Ta3Zr2VN3 (Cm)

Ta3Zr2VN3 was derived from TaNbN (P31m; itself made from Ta2N by substitution) by replacing 66.7% of the Nb by Zr in an ordered pattern, then replacing Nb by V.

How was it computed?
The geometry is from r2SCAN (VASP, 520 eV cutoff) under symmetry constraints. Values from the machine-learned potential MACE-MPA-0 and PW91 (VASP) follow a separate relaxation.

Computing times, on virtual CPUs of a shared server
Method | k-points | One run
r2SCAN (VASP) | 7×7×7 | 3.7 min on 4 CPUs
PW91 (VASP) | 7×7×7 | 5.1 min on 2 CPUs
r2SCAN+rVV10 (VASP) | 7×7×7 | 6.4 min on 4 CPUs
MACE-MPA-0 | n/a | under 1 s on 1 CPU
One run is the wall time to compute the 9-atom cell from scratch, at fixed geometry with those k-points, plus any analysis of its bands, orbitals and charges, which differs between methods.

The density of states is a broadened average over interpolated bands, and can be 20% or more from the value at the Fermi level itself.

Where are the atoms?
The crystal is monoclinic (Cm). Its primitive cell in JSON:
{"lattice_angstrom": [[-2.6703, -4.6146, 0.0518], [5.3391, -0.0096, -0.0259], [-0.0516, -0.0892, 4.9801]], "species": ["N", "N", "N", "Zr", "Zr", "V", "Ta", "Ta", "Ta"], "fractional": [[0.6669, 0.3236, 0.5038], [0.3433, 0.6764, 0.5038], [0.9853, 0.0, 0.9963], [0.3366, 0.3338, 0.2453], [0.0027, 0.6662, 0.2453], [0.6644, 0.0, 0.2525], [0.6656, 0.6733, 0.749], [0.9924, 0.3267, 0.749], [0.3428, 0.0, 0.7549]]}

What is known of its stability?
At 0 K, MACE-MPA-0 finds no imaginary vibration in a supercell of 72 atoms.

What does the calculation predict?
Property | r2SCAN | MACE-MPA-0 | PW91
Formation energy (eV/atom) | −1.133 | −0.967 | −1.029
Volume per atom (Å³) | 13.64 | 13.82 | 13.81
Bulk modulus (GPa) | n/a | 216 | n/a
Density of states at E_F (states/eV per atom) | 0.34 | n/a | 0.37

It has no band gap in r2SCAN, and the states at the Fermi level are mainly Ta d, V d and Zr d. Local-orbital LDA in the program SIESTA disagrees on the formation energy, giving −1.434 eV/atom.